Zn4AsPN6 (Cm)

Zn4AsPN6 was derived from Zn2PN3 (Cmc21) by replacing 50% of the P by As in an ordered pattern.

r2SCAN: meta-GGA DFT (our DFT code), gave the structure
HSE06: hybrid DFT (VASP), at the r2SCAN geometry
PBEsol: plane-wave DFT (our DFT code), relaxed for itself

Computing times, on virtual CPUs of a shared AMD EPYC server
Method | k-points | One run
r2SCAN (our DFT code) | 5×5×5 | 98 s on 1 CPU
PBEsol (our DFT code) | 5×5×5 | 49 s on 1 CPU
r2SCAN+D4 (our DFT code) | 5×5×5 | 60 s on 1 CPU
HSE06 (VASP) | 3×3×3 | not given
DD-RSH-CAM (our DFT code) | 3×3×3 | 96 s on 1 CPU
One run is the wall time to compute the 12-atom cell from scratch, at fixed geometry with those k-points, plus any analysis of its bands, orbitals and charges, which differs between methods. One run of DD-RSH-CAM (our DFT code) leaves out the run for its permittivity.

The formation energy's elemental references include orthorhombic P.

Monoclinic, Cm (No. 8), with a = 5.511 Å, b = 9.457 Å, c = 5.046 Å, β = 90.3°
N 2a (0.620, 0, 0.143), 2a (0.361, 0, 0.674), 4b (0.314, 0.345, 0.603), 4b (0.195, 0.143, 0.101)
As 2a (0.659, 0, 0.512)
P 2a (0.334, 0, 0.012)
Zn 4b (0.343, 0.331, 0.999), 4b (0.161, 0.163, 0.497)

Zn has 4 N at 1.99 to 2.14 Å; As has 4 N at 1.75 to 1.87 Å; P has 4 N at 1.62 to 1.72 Å.

Property | r2SCAN | HSE06 | PBEsol
Band gap (eV) | 2.46 | 3.53 | 1.99
Formation energy (eV/atom) | −0.318 | n/a | −0.269
Volume per atom (Å³) | 10.96 | n/a | 10.90
Mean static permittivity | 10.6 | n/a | 11.1
Bulk modulus (GPa) | n/a | n/a | 178
Harmonic-mean electron mass (m_e) | 0.265 | n/a | 0.258

In r2SCAN the gap is indirect; the valence edge is mainly N p; the conduction edge is mainly N s and Zn s. Local-orbital LDA in the program SIESTA disagrees on the formation energy, giving −0.665 eV/atom.

At 0 K, r2SCAN finds no imaginary vibration at the zone centre. Its r2SCAN energy of mixing from Zn2PN3 and Zn2AsN3 in the Cmc21 structure is +4 meV/atom.